Relaxed structures: TaNbC2

In TaNbC2, every C atom was replaced by B or P. Each began in the structure of TaNbC2, and the atoms and the lattice relaxed within its symmetry.

TaNbC2 (P4/mmm), relaxed in r2SCAN (VASP):
{"group": "P4/mmm", "cell": {"a": 3.164, "c": 4.474}, "sites": [["C", "1b", 0, 0, 0.5], ["C", "1c", 0.5, 0.5, 0], ["Nb", "1a", 0, 0, 0], ["Ta", "1d", 0.5, 0.5, 0.5]]}

TaNbC2 (P4/mmm), relaxed in TPSS (VASP):
{"group": "P4/mmm", "cell": {"a": 3.166, "c": 4.477}, "sites": [["C", "1b", 0, 0, 0.5], ["C", "1c", 0.5, 0.5, 0], ["Nb", "1a", 0, 0, 0], ["Ta", "1d", 0.5, 0.5, 0.5]]}

TaNbC2 (P4/mmm), relaxed in optB88-vdW (CP2K):
{"group": "P4/mmm", "cell": {"a": 3.174, "c": 4.488}, "sites": [["C", "1b", 0, 0, 0.5], ["C", "1c", 0.5, 0.5, 0], ["Nb", "1a", 0, 0, 0], ["Ta", "1d", 0.5, 0.5, 0.5]]}

TaNbB2 (P4/mmm), relaxed in optB88-vdW (CP2K):
{"group": "P4/mmm", "cell": {"a": 3.262, "c": 4.614}, "sites": [["B", "1b", 0, 0, 0.5], ["B", "1c", 0.5, 0.5, 0], ["Nb", "1a", 0, 0, 0], ["Ta", "1d", 0.5, 0.5, 0.5]]}

TaNbP2 (P4/mmm), unstable to distortion according to a learned potential, relaxed in r2SCAN (VASP):
{"group": "P4/mmm", "cell": {"a": 3.575, "c": 5.052}, "sites": [["Nb", "1a", 0, 0, 0], ["P", "1b", 0, 0, 0.5], ["P", "1c", 0.5, 0.5, 0], ["Ta", "1d", 0.5, 0.5, 0.5]]}

TaNbP2 (P4/mmm), unstable to distortion according to a learned potential, relaxed in PBEsol (VASP):
{"group": "P4/mmm", "cell": {"a": 3.548, "c": 5.018}, "sites": [["Nb", "1a", 0, 0, 0], ["P", "1b", 0, 0, 0.5], ["P", "1c", 0.5, 0.5, 0], ["Ta", "1d", 0.5, 0.5, 0.5]]}

TaNbP2 (P4/mmm), unstable to distortion according to a learned potential, relaxed in TPSS (VASP):
{"group": "P4/mmm", "cell": {"a": 3.573, "c": 5.055}, "sites": [["Nb", "1a", 0, 0, 0], ["P", "1b", 0, 0, 0.5], ["P", "1c", 0.5, 0.5, 0], ["Ta", "1d", 0.5, 0.5, 0.5]]}

TaNbP2 (P4/mmm), unstable to distortion according to a learned potential, relaxed in optB88-vdW (CP2K):
{"group": "P4/mmm", "cell": {"a": 3.596, "c": 5.085}, "sites": [["Nb", "1a", 0, 0, 0], ["P", "1b", 0, 0, 0.5], ["P", "1c", 0.5, 0.5, 0], ["Ta", "1d", 0.5, 0.5, 0.5]]}

TaNbB2 (P4/mmm), held on the lattice of TaNbC2, relaxed in r2SCAN (VASP):
{"group": "P4/mmm", "cell": {"a": 3.164, "c": 4.474}, "sites": [["B", "1b", 0, 0, 0.5], ["B", "1c", 0.5, 0.5, 0], ["Nb", "1a", 0, 0, 0], ["Ta", "1d", 0.5, 0.5, 0.5]]}

TaNbB2 (P4/mmm), held on the lattice of TaNbC2, relaxed in PBEsol (VASP):
{"group": "P4/mmm", "cell": {"a": 3.144, "c": 4.445}, "sites": [["B", "1b", 0, 0, 0.5], ["B", "1c", 0.5, 0.5, 0], ["Nb", "1a", 0, 0, 0], ["Ta", "1d", 0.5, 0.5, 0.5]]}

TaNbB2 (P4/mmm), held on the lattice of TaNbC2, relaxed in optB88-vdW (CP2K):
{"group": "P4/mmm", "cell": {"a": 3.174, "c": 4.489}, "sites": [["B", "1b", 0, 0, 0.5], ["B", "1c", 0.5, 0.5, 0], ["Nb", "1a", 0, 0, 0], ["Ta", "1d", 0.5, 0.5, 0.5]]}
